Relaxed structures: Li2PNO2

Biaxial strain was applied to Li2PNO2 in the (010) plane. Positive strain is tensile. Indices refer to the conventional cell of the ordered crystal (Cmc21). The atoms and the rest of the lattice relaxed, so that the only stress is the imposed one.

Li2PNO2 (Cmc21), relaxed in PBEsol (VASP):
{"group": "Cmc2_1", "cell": {"a": 9.032, "b": 5.399, "c": 4.702}, "sites": [["Li", "8b", 0.1661, 0.1586, 0.501], ["N", "4a", 0, 0.3845, 0.3449], ["O", "8b", 0.1402, 0.1927, 0.9173], ["P", "4a", 0, 0.3448, 0.9997]]}

Li2PNO2 (Cmc21), relaxed in revPBE+D3(BJ) (SIESTA):
{"group": "Cmc2_1", "cell": {"a": 8.955, "b": 5.385, "c": 4.683}, "sites": [["Li", "8b", 0.1664, 0.1569, 0.4998], ["N", "4a", 0, 0.3796, 0.3503], ["O", "8b", 0.1426, 0.1905, 0.9155], ["P", "4a", 0, 0.3441, 0]]}

Li2PNO2 (Cmc21), +1% biaxial strain in the (010) plane, relaxed in PBEsol (VASP):
{"group": "Cmc2_1", "cell": {"a": 9.122, "b": 5.37, "c": 4.749}, "sites": [["Li", "8b", 0.1662, 0.1601, 0.5025], ["N", "4a", 0, 0.3843, 0.3419], ["O", "8b", 0.1393, 0.1928, 0.9175], ["P", "4a", 0, 0.3448, 0.9992]]}

Li2PNO2 (Cmc21), +1% biaxial strain in the (010) plane, relaxed in r2SCAN (our DFT code):
{"group": "Cmc2_1", "cell": {"a": 9.104, "b": 5.357, "c": 4.748}, "sites": [["Li", "8b", 0.1663, 0.1599, 0.5029], ["N", "4a", 0, 0.385, 0.3409], ["O", "8b", 0.1389, 0.1932, 0.9176], ["P", "4a", 0, 0.3448, 0.9991]]}

Li2PNO2 (Cmc21), +1% biaxial strain in the (010) plane, relaxed in revPBE+D3(BJ) (SIESTA):
{"group": "Cmc2_1", "cell": {"a": 9.045, "b": 5.354, "c": 4.73}, "sites": [["Li", "8b", 0.1664, 0.1588, 0.5014], ["N", "4a", 0, 0.379, 0.3475], ["O", "8b", 0.1418, 0.1907, 0.9155], ["P", "4a", 0, 0.3441, 0.9996]]}

Li2PNO2 (Cmc21), +2% biaxial strain in the (010) plane, relaxed in PBEsol (VASP):
{"group": "Cmc2_1", "cell": {"a": 9.212, "b": 5.342, "c": 4.796}, "sites": [["Li", "8b", 0.1661, 0.1616, 0.5038], ["N", "4a", 0, 0.3843, 0.3391], ["O", "8b", 0.1385, 0.1928, 0.9178], ["P", "4a", 0, 0.3448, 0.9987]]}

Li2PNO2 (Cmc21), +2% biaxial strain in the (010) plane, relaxed in r2SCAN (our DFT code):
{"group": "Cmc2_1", "cell": {"a": 9.194, "b": 5.332, "c": 4.795}, "sites": [["Li", "8b", 0.1663, 0.1612, 0.5042], ["N", "4a", 0, 0.385, 0.338], ["O", "8b", 0.138, 0.1932, 0.918], ["P", "4a", 0, 0.3448, 0.9985]]}

Li2PNO2 (Cmc21), +2% biaxial strain in the (010) plane, relaxed in revPBE+D3(BJ) (SIESTA):
{"group": "Cmc2_1", "cell": {"a": 9.134, "b": 5.325, "c": 4.777}, "sites": [["Li", "8b", 0.1666, 0.1605, 0.5032], ["N", "4a", 0, 0.3786, 0.3446], ["O", "8b", 0.1411, 0.1909, 0.9155], ["P", "4a", 0, 0.3442, 0.999]]}

Li2PNO2 (Cmc21), +3% biaxial strain in the (010) plane, relaxed in PBEsol (VASP):
{"group": "Cmc2_1", "cell": {"a": 9.302, "b": 5.316, "c": 4.843}, "sites": [["Li", "8b", 0.166, 0.1629, 0.495], ["N", "4a", 0, 0.3844, 0.6638], ["O", "8b", 0.1376, 0.1927, 0.0817], ["P", "4a", 0, 0.3448, 0.0018]]}

Li2PNO2 (Cmc21), +3% biaxial strain in the (010) plane, relaxed in r2SCAN (our DFT code):
{"group": "Cmc2_1", "cell": {"a": 9.284, "b": 5.308, "c": 4.842}, "sites": [["Li", "8b", 0.1661, 0.1624, 0.4947], ["N", "4a", 0, 0.3852, 0.6648], ["O", "8b", 0.1371, 0.1931, 0.0814], ["P", "4a", 0, 0.3448, 0.002]]}

Li2PNO2 (Cmc21), +3% biaxial strain in the (010) plane, relaxed in revPBE+D3(BJ) (SIESTA):
{"group": "Cmc2_1", "cell": {"a": 9.224, "b": 5.297, "c": 4.824}, "sites": [["Li", "8b", 0.1667, 0.1623, 0.4956], ["N", "4a", 0, 0.3783, 0.6581], ["O", "8b", 0.1403, 0.1911, 0.0841], ["P", "4a", 0, 0.3442, 0.0015]]}

Li2PNO2 (Cmc21), +3% biaxial strain in the (010) plane, other dimensions held, relaxed in PBEsol (VASP):
{"group": "Cmc2_1", "cell": {"a": 9.302, "b": 5.399, "c": 4.843}, "sites": [["Li", "8b", 0.1654, 0.1611, 0.504], ["N", "4a", 0, 0.3868, 0.3362], ["O", "8b", 0.1373, 0.1944, 0.9192], ["P", "4a", 0, 0.346, 0.9982]]}

Li2PNO2 (Cmc21), +3% biaxial strain in the (010) plane, other dimensions held, relaxed in r2SCAN (our DFT code):
{"group": "Cmc2_1", "cell": {"a": 9.284, "b": 5.384, "c": 4.842}, "sites": [["Li", "8b", 0.1656, 0.1608, 0.5045], ["N", "4a", 0, 0.3873, 0.3352], ["O", "8b", 0.1368, 0.1948, 0.9194], ["P", "4a", 0, 0.346, 0.998]]}

Li2PNO2 (Cmc21), +3% biaxial strain in the (010) plane, other dimensions held, relaxed in revPBE+D3(BJ) (SIESTA):
{"group": "Cmc2_1", "cell": {"a": 9.224, "b": 5.385, "c": 4.824}, "sites": [["Li", "8b", 0.1661, 0.1602, 0.5031], ["N", "4a", 0, 0.381, 0.3421], ["O", "8b", 0.14, 0.1927, 0.9171], ["P", "4a", 0, 0.3455, 0.9986]]}
